Relaxed structures: Ga2AlAs3

A uniaxial stress strained Ga2AlAs3 along [010]. Positive strain is tensile. Indices refer to the conventional cell of the ordered crystal (Imm2). On the cubic axes of the simpler crystal in which Al and Ga aren't told apart, [010] is of the type <110>. The atoms and the rest of the lattice relaxed, so that the only stress is the imposed one.

Ga2AlAs3 (Imm2), relaxed in PBE (VASP):
{"group": "Imm2", "cell": {"a": 4.066, "b": 12.184, "c": 5.736}, "sites": [["Al", "2a", 0, 0, 0.9993], ["As", "2b", 0, 0.5, 0.2516], ["As", "4d", 0, 0.1662, 0.2495], ["Ga", "4d", 0, 0.3333, 0.0001]]}

Ga2AlAs3 (Imm2), relaxed in PBE+D3 (CP2K):
{"group": "Imm2", "cell": {"a": 4.043, "b": 12.114, "c": 5.702}, "sites": [["Al", "2a", 0, 0, 0.9992], ["As", "2b", 0, 0.5, 0.2522], ["As", "4d", 0, 0.166, 0.2492], ["Ga", "4d", 0, 0.3333, 0.0001]]}

Ga2AlAs3 (Imm2), -0.8% uniaxial strain along [010], relaxed in PBE (VASP):
{"group": "Imm2", "cell": {"a": 4.067, "b": 12.087, "c": 5.756}, "sites": [["Al", "2a", 0, 0, 0.9987], ["As", "2b", 0, 0.5, 0.252], ["As", "4d", 0, 0.1661, 0.2501], ["Ga", "4d", 0, 0.3332, 0.9996]]}

Ga2AlAs3 (Imm2), -0.8% uniaxial strain along [010], relaxed in PBE+D3 (CP2K):
{"group": "Imm2", "cell": {"a": 4.043, "b": 12.016, "c": 5.723}, "sites": [["Al", "2a", 0, 0, 0.9984], ["As", "2b", 0, 0.5, 0.2525], ["As", "4d", 0, 0.1659, 0.2498], ["Ga", "4d", 0, 0.3332, 0.9997]]}

Ga2AlAs3 (Imm2), +0.8% uniaxial strain along [010], relaxed in PBE (VASP):
{"group": "Imm2", "cell": {"a": 4.065, "b": 12.282, "c": 5.716}, "sites": [["Al", "2a", 0, 0, 0.0001], ["As", "2b", 0, 0.5, 0.7488], ["As", "4d", 0, 0.1662, 0.7511], ["Ga", "4d", 0, 0.3333, 0.9994]]}

Ga2AlAs3 (Imm2), +0.8% uniaxial strain along [010], relaxed in PBE+D3 (CP2K):
{"group": "Imm2", "cell": {"a": 4.043, "b": 12.21, "c": 5.68}, "sites": [["Al", "2a", 0, 0, 0], ["As", "2b", 0, 0.5, 0.2519], ["As", "4d", 0, 0.1661, 0.2486], ["Ga", "4d", 0, 0.3333, 0.0005]]}

Ga2AlAs3 (Imm2), +1.6% uniaxial strain along [010], relaxed in PBE (VASP):
{"group": "Imm2", "cell": {"a": 4.065, "b": 12.379, "c": 5.696}, "sites": [["Al", "2a", 0, 0, 0.9995], ["As", "2b", 0, 0.5, 0.7492], ["As", "4d", 0, 0.1663, 0.7517], ["Ga", "4d", 0, 0.3333, 0.9989]]}

Ga2AlAs3 (Imm2), +1.6% uniaxial strain along [010], relaxed in PBE+D3 (CP2K):
{"group": "Imm2", "cell": {"a": 4.044, "b": 12.307, "c": 5.658}, "sites": [["Al", "2a", 0, 0, 0.0009], ["As", "2b", 0, 0.5, 0.2515], ["As", "4d", 0, 0.1662, 0.248], ["Ga", "4d", 0, 0.3333, 0.0008]]}

Ga2AlAs3 (Imm2), +1.6% uniaxial strain along [010], other dimensions held, relaxed in PBE (VASP):
{"group": "Imm2", "cell": {"a": 4.066, "b": 12.379, "c": 5.736}, "sites": [["Al", "2a", 0, 0, 0.9996], ["As", "2b", 0, 0.5, 0.7492], ["As", "4d", 0, 0.1662, 0.7516], ["Ga", "4d", 0, 0.3333, 0.999]]}

Ga2AlAs3 (Imm2), +1.6% uniaxial strain along [010], other dimensions held, relaxed in PBE+D3 (CP2K):
{"group": "Imm2", "cell": {"a": 4.043, "b": 12.307, "c": 5.701}, "sites": [["Al", "2a", 0, 0, 0.9992], ["As", "2b", 0, 0.5, 0.7485], ["As", "4d", 0, 0.1661, 0.7519], ["Ga", "4d", 0, 0.3333, 0.9992]]}
